Magnetic moments of Y2CoGa8 (P4/mmm)

The starting structure is Materials Project mp-1103036.

Method
VASP relaxed the atoms and the lattice in PBE, with PBE PAW potentials (Co, Ga_d, Y_sv), a 520 eV cutoff, Gaussian smearing of 0.1 eV and 6×6×3 k-points along the computed cell's own vectors. The spins are collinear and spin–orbit coupling is left out, so no moment has an orbital part. An atom's moment is the part within a sphere round it, so the atoms' moments needn't add up to the cell's.

Computing times, on virtual CPUs of a shared server
Method | k-points | Work | Runs | Total CPU time
PBE (VASP) | 6×6×3 | 1 cell of 11 atoms, relaxed | 7 | 6.6 h
A total includes any relaxation, mostly from another method's geometry, and further runs for band edges, spin states, other properties or references, whose cells and meshes can differ.

The PBE formation energy is against the pure elements, each relaxed by the same method, and has no fitted corrections. In a test on known compounds, such values lay typically 0.05 eV per atom from measured enthalpies, and over 0.18 in one case of ten. It doesn't show whether the crystal is stable against other compounds.

Structure
The crystal is tetragonal (P4/mmm). Its 11-atom cell in JSON:
{"lattice_angstrom": [[4.2459, 0.0, 0.0], [0.0, 4.2459, 0.0], [0.0, 0.0, 11.1461]], "species": ["Co", "Ga", "Ga", "Ga", "Ga", "Ga", "Ga", "Ga", "Ga", "Y", "Y"], "fractional": [[0.0, 0.0, 0.0], [0.5, 0.0, 0.8846], [0.0, 0.5, 0.8846], [0.5, 0.0, 0.1154], [0.0, 0.5, 0.1154], [0.5, 0.0, 0.5], [0.0, 0.5, 0.5], [0.5, 0.5, 0.6939], [0.5, 0.5, 0.3061], [0.0, 0.0, 0.695], [0.0, 0.0, 0.305]]}

Spin moments in μB, in the same order of atoms:
PBE: 0.00 0.00 0.00 0.00 0.00 0.00 0.00 0.00 0.00 0.00 0.00

Results
Property | Method and value
Net spin moment of the 11-atom cell | PBE gives 0.00 μB
Formation energy | PBE gives −0.489 eV/atom
Volume | PBE gives 18.27 Å³ per atom

In PBE the state given has no atom with a moment of 0.1 μB or more, and no gap or one of under 0.1 eV. Its spins started with sizes of 2.5 μB on Co. The crystal was first relaxed from a start with parallel spins, and two other patterns of signs were then tried at that geometry. Both ended with much the same moments as the first. An order that wasn't tried may lie lower. The relaxation kept the symmetry of the atoms and their starting spins. Any distortions of under 0.02 Å were then averaged out.

Experiment
The measured lattice constant a is 4.249 Å (Joshi et al., 2008), while PBE gives 4.246 Å. The measured lattice constant c is 11.053 Å (Joshi et al., 2008), while PBE gives 11.146 Å.